Au4InSi (C2)

Au4InSi was derived from Au4InSn (C2; itself made from Au5Sn by substitution) by replacing Sn by Si.

How was it computed?
We optimised the atoms and lattice with plane-wave PBEsol in GPAW, keeping the symmetry.

Computing times, on virtual CPUs of a shared server
Method | k-points | One run
PBEsol (GPAW) | 9×9×7 | 2.4 min on 6 CPUs
One run is the wall time to compute the 6-atom cell from scratch, at fixed geometry with those k-points, plus any analysis of its bands, orbitals and charges, which differs between methods.

A machine-learned potential finds that this structure, once disturbed, distorts and gains at least 39 meV per atom. The density of states is a broadened average over interpolated bands, and can be 20% or more from the value at the Fermi level itself.

Where are the atoms?
The crystal is monoclinic (C2). Its primitive cell in POSCAR format:
Au4InSi
1.0
3.9777 -2.4812 -0.3662
3.9777 2.4812 -0.3662
-3.13 0 5.8083
In Si Au
1 1 4
Direct
0.2469 0.7531 0.5
0.9816 0.0184 0
0.6031 0.8014 0.0678
0.6209 0.151 0.6161
0.849 0.3791 0.3839
0.1986 0.3969 0.9322

What does the calculation predict?
Property | PBEsol
Formation energy (eV/atom) | −0.069
Volume per atom (Å³) | 18.16
Density of states at E_F (states/eV per atom) | 0.31

It has no band gap in PBEsol. Local-orbital PBE in the program CP2K disagrees on the volume per atom, giving 19.76 Å³. Local-orbital PBEsol in the program SIESTA has no result, as it relaxes the parent to another structure. The machine-learned potential MACE-MPA-0 has no result, as it relaxes the parent to another structure.